Relaxed structures: Cu2ZrP2

Films of Cu2ZrP2 with (0001) faces were cut to different thicknesses. Each has the bulk's composition, and bare surfaces. Indices refer to the conventional cell of the ordered crystal (P-3m1). The in-plane lattice was held at the bulk's, and all atoms relaxed.

Cu2ZrP2 (P-3m1), relaxed in PBEsol (Quantum ESPRESSO):
{"group": "P-3m1", "cell": {"a": 3.772, "c": 6.082}, "sites": [["Cu", "2d", "1/3", "2/3", 0.642], ["P", "2d", "1/3", "2/3", 0.2527], ["Zr", "1a", 0, 0, 0]]}

The (0001) surface of Cu2ZrP2 (P-3m1), 6.1 Å film, relaxed in PBEsol (Quantum ESPRESSO):
5
Lattice="3.7723 0 0 -1.8862 3.2669 0 0 0 17.3539" pbc="T T F"
Cu 0 2.178 6.795
P 1.886 1.089 7.081
Zr 0 0 8.677
P 0 2.178 10.273
Cu 1.886 1.089 10.559

The (0001) surface of Cu2ZrP2 (P-3m1), 12.2 Å film, relaxed in PBEsol (Quantum ESPRESSO):
10
Lattice="3.7723 0 0 -1.8862 3.2669 0 0 0 23.4365" pbc="T T F"
Cu 0 2.178 6.822
P 1.886 1.089 7.06
Zr 0 0 8.683
P 0 2.178 10.205
Cu 1.886 1.089 10.861
Cu 0 2.178 12.575
P 1.886 1.089 13.231
Zr 0 0 14.754
P 0 2.178 16.377
Cu 1.886 1.089 16.615

The (0001) surface of Cu2ZrP2 (P-3m1), 18.2 Å film, relaxed in PBEsol (Quantum ESPRESSO):
15
Lattice="3.7723 0 0 -1.8862 3.2669 0 0 0 29.5192" pbc="T T F"
Cu 0 2.178 6.828
P 1.886 1.089 7.055
Zr 0 0 8.68
P 0 2.178 10.204
Cu 1.886 1.089 10.854
Cu 0 2.178 12.577
P 1.886 1.089 13.221
Zr 0 0 14.76
P 0 2.178 16.298
Cu 1.886 1.089 16.942
Cu 0 2.178 18.665
P 1.886 1.089 19.315
Zr 0 0 20.839
P 0 2.178 22.464
Cu 1.886 1.089 22.691
